Crystal record: Ti6ScInN2 (P4/mmm)

This crystal was derived from Ti3InN (Pm-3m) by making a 1 + 1 superlattice of In and Tl (001) planes, then replacing Tl by Sc.

How was it computed?
We optimised the atoms and lattice with plane-wave r2SCAN in VASP, keeping the symmetry. For comparison we relaxed it with PBEsol (VASP) and the machine-learned potential PET-OMAD-S.

Computing times, on virtual CPUs of a shared Intel Xeon server
Method | k-points | One run
r2SCAN (VASP) | 8×8×4 | 6 min on 2 CPUs
PBEsol (VASP) | 8×8×4 | 3.3 min on 2 CPUs
HSE06 (VASP) | 4×4×2 | 8.4 min on 16 CPUs
PET-OMAD-S | n/a | under 1 s on 1 CPU
One run is the wall time to compute the 10-atom cell from scratch, at fixed geometry with those k-points, plus any analysis of its bands, orbitals and charges, which differs between methods.

Optical values are for the mean permittivity over polarisations, from direct transitions, broadened by 0.1 eV or more, and lack excitons, local fields and phonons. They have a k-mesh of their own (12×12×6), which can leave them a few per cent off. Free electrons have Gaussian fillings of 0.2 eV here, and an assumed damping of 0.1 eV. In tests on known metals, the reflectance of orange or red light was typically 5 points off, but up to 30 in coloured ones such as copper and gold. In tests on known crystals, the index and extinction at 193 nm were typically 0.1 off, and at times 0.6.

Where are the atoms?
The crystal is tetragonal (P4/mmm). Its primitive cell in fractional coordinates:
a, b, c = 4.223, 4.223, 8.428 Å; α, β, γ = 90°, 90°, 90°
N 0.5 0.5 0.2532
N 0.5 0.5 0.7468
Ti 0 0.5 0.2511
Ti 0 0.5 0.7489
Ti 0.5 0 0.2511
Ti 0.5 0 0.7489
Ti 0.5 0.5 0
Ti 0.5 0.5 0.5
Sc 0 0 0
In 0 0 0.5

What does the calculation predict?
Property | r2SCAN | PBEsol | PET-OMAD-S
Formation energy (eV/atom) | −0.879 | −0.887 | −0.899
Volume per atom (Å³) | 15.03 | 14.60 | 14.52
Reflectance at 589 nm (%) | 48.0 | 48.9 | n/a
Refractive index at 589 nm | 3.40 | 3.55 | n/a
Extinction coefficient at 193 nm | 2.36 | 2.32 | n/a
Bulk modulus (GPa) | n/a | n/a | 145

It has no band gap in r2SCAN, and the states at the Fermi level are mainly Ti d.

What is known of its stability?
At 0 K, PET-OMAD-S finds no imaginary vibration in a supercell of 40 atoms.